Computed properties of BiSbAs2O8 (Pm)

The starting structure is that of SbPO4 (P2_1/m), with half of the Sb replaced by Bi and P replaced by As in one ordered arrangement.

Our DFT code relaxed the cell in rVV10, with our DFT code's soft PAW datasets, plane waves to 420 eV, Gaussian smearing of 0.02 eV. That geometry also served for the hybrid HSE06@PBE (GPAW) and r2SCAN (our DFT code).

Computing times, on virtual CPUs of a shared Intel Xeon (Granite Rapids) server
Method | k-points | One run
rVV10 (our DFT code) | 5×4×5 | 2.2 min on 1 CPU
r2SCAN (our DFT code) | 5×4×5 | 90 s on 1 CPU
HSE06@PBE (GPAW) | 3×2×3 | not given
One run is the wall time to compute the 12-atom cell from scratch, at fixed geometry with those k-points, plus any analysis of its bands, orbitals and charges, which differs between methods.

The HSE06@PBE k-mesh misses a band edge, which was reached by a step of 0.39 eV along the rVV10 bands. Spin-orbit coupling is left out of the properties listed below, though the crystal holds Bi. The geometry comes from the rVV10 functional, which tends to make lattice constants too large, by up to about 3%.

Band gap (eV): rVV10 gives 3.06, HSE06@PBE gives 4.37, r2SCAN gives 3.56
Formation energy (eV/atom): rVV10 gives −1.373
Volume per atom (Å³): rVV10 gives 15.08
Bulk modulus (GPa): rVV10 gives 47
Harmonic-mean hole mass (m_e): rVV10 gives 0.96
Shear modulus (GPa): rVV10 gives 26

In rVV10 the gap is nearly direct; the valence edge is mainly O p and Sb s.

At 0 K, rVV10 finds no imaginary vibration at the zone centre.

Monoclinic, Pm (No. 6), with a = 4.823 Å, b = 7.245 Å, c = 5.210 Å, β = 96.3°
O 2c (0.815, 0.319, 0.802), 2c (0.167, 0.182, 0.201), 1b (0.781, 1/2, 0.299), 1a (0.248, 0, 0.706), 1b (0.331, 1/2, 0.554), 1a (0.670, 0, 0.410)
As 1a (0.313, 0, 0.384), 1b (0.692, 1/2, 0.615)
Sb 1b (0.161, 1/2, 0.157)
Bi 1a (0.839, 0, 0.869)